Relaxed structures: HgZn3STe3

In HgZn3STe3, every Zn atom was replaced by Mg or Cd. Each began in the structure of HgZn3STe3, and the atoms and the lattice relaxed within its symmetry.

HgZn3STe3 (R3m), unstable to distortion according to a learned potential, relaxed in HSE06 (VASP):
{"group": "R3m", "cell": {"a": 4.295, "c": 42.272}, "sites": [["Hg", "3a", 0, 0, 0.6249], ["S", "3a", 0, 0, 0.064], ["Te", "3a", 0, 0, 0.3206], ["Te", "3a", 0, 0, 0.5591], ["Te", "3a", 0, 0, 0.8082], ["Zn", "3a", 0, 0, 0.1194], ["Zn", "3a", 0, 0, 0.3831], ["Zn", "3a", 0, 0, 0.8708]]}

HgMg3STe3 (R3m), relaxed in PBEsol (VASP):
{"group": "R3m", "cell": {"a": 4.437, "c": 43.329}, "sites": [["Hg", "3a", 0, 0, 0.3733], ["Mg", "3a", 0, 0, 0.1273], ["Mg", "3a", 0, 0, 0.6175], ["Mg", "3a", 0, 0, 0.8821], ["S", "3a", 0, 0, 0.9384], ["Te", "3a", 0, 0, 0.1917], ["Te", "3a", 0, 0, 0.4378], ["Te", "3a", 0, 0, 0.6819]]}

HgMg3STe3 (R3m), relaxed in r2SCAN (VASP):
{"group": "R3m", "cell": {"a": 4.454, "c": 43.59}, "sites": [["Hg", "3a", 0, 0, 0.6264], ["Mg", "3a", 0, 0, 0.1182], ["Mg", "3a", 0, 0, 0.3824], ["Mg", "3a", 0, 0, 0.8725], ["S", "3a", 0, 0, 0.0622], ["Te", "3a", 0, 0, 0.3183], ["Te", "3a", 0, 0, 0.5616], ["Te", "3a", 0, 0, 0.8083]]}

HgCd3STe3 (R3m), relaxed in HSE06 (VASP):
{"group": "R3m", "cell": {"a": 4.525, "c": 44.333}, "sites": [["Cd", "3a", 0, 0, 0.1269], ["Cd", "3a", 0, 0, 0.6194], ["Cd", "3a", 0, 0, 0.8808], ["Hg", "3a", 0, 0, 0.3734], ["S", "3a", 0, 0, 0.9383], ["Te", "3a", 0, 0, 0.1907], ["Te", "3a", 0, 0, 0.437], ["Te", "3a", 0, 0, 0.6835]]}

HgCd3STe3 (R3m), relaxed in PBEsol (VASP):
{"group": "R3m", "cell": {"a": 4.483, "c": 43.878}, "sites": [["Cd", "3a", 0, 0, 0.127], ["Cd", "3a", 0, 0, 0.619], ["Cd", "3a", 0, 0, 0.8809], ["Hg", "3a", 0, 0, 0.3734], ["S", "3a", 0, 0, 0.9385], ["Te", "3a", 0, 0, 0.1908], ["Te", "3a", 0, 0, 0.4371], ["Te", "3a", 0, 0, 0.6832]]}

HgCd3STe3 (R3m), relaxed in r2SCAN (VASP):
{"group": "R3m", "cell": {"a": 4.526, "c": 44.291}, "sites": [["Cd", "3a", 0, 0, 0.1191], ["Cd", "3a", 0, 0, 0.3809], ["Cd", "3a", 0, 0, 0.873], ["Hg", "3a", 0, 0, 0.6266], ["S", "3a", 0, 0, 0.0616], ["Te", "3a", 0, 0, 0.3168], ["Te", "3a", 0, 0, 0.5628], ["Te", "3a", 0, 0, 0.8091]]}

HgCd3STe3 (R3m), held on the lattice of HgZn3STe3, relaxed in HSE06 (VASP):
{"group": "R3m", "cell": {"a": 4.295, "c": 42.273}, "sites": [["Cd", "3a", 0, 0, 0.1182], ["Cd", "3a", 0, 0, 0.3821], ["Cd", "3a", 0, 0, 0.8726], ["Hg", "3a", 0, 0, 0.6267], ["S", "3a", 0, 0, 0.0603], ["Te", "3a", 0, 0, 0.3178], ["Te", "3a", 0, 0, 0.5633], ["Te", "3a", 0, 0, 0.8091]]}

HgCd3STe3 (R3m), held on the lattice of HgZn3STe3, relaxed in PBEsol (VASP):
{"group": "R3m", "cell": {"a": 4.245, "c": 41.891}, "sites": [["Cd", "3a", 0, 0, 0.1176], ["Cd", "3a", 0, 0, 0.383], ["Cd", "3a", 0, 0, 0.8723], ["Hg", "3a", 0, 0, 0.6267], ["S", "3a", 0, 0, 0.0597], ["Te", "3a", 0, 0, 0.3186], ["Te", "3a", 0, 0, 0.5633], ["Te", "3a", 0, 0, 0.8089]]}

HgCd3STe3 (R3m), held on the lattice of HgZn3STe3, relaxed in r2SCAN (VASP):
{"group": "R3m", "cell": {"a": 4.277, "c": 42.194}, "sites": [["Cd", "3a", 0, 0, 0.1179], ["Cd", "3a", 0, 0, 0.3825], ["Cd", "3a", 0, 0, 0.8724], ["Hg", "3a", 0, 0, 0.6266], ["S", "3a", 0, 0, 0.06], ["Te", "3a", 0, 0, 0.3183], ["Te", "3a", 0, 0, 0.5632], ["Te", "3a", 0, 0, 0.809]]}
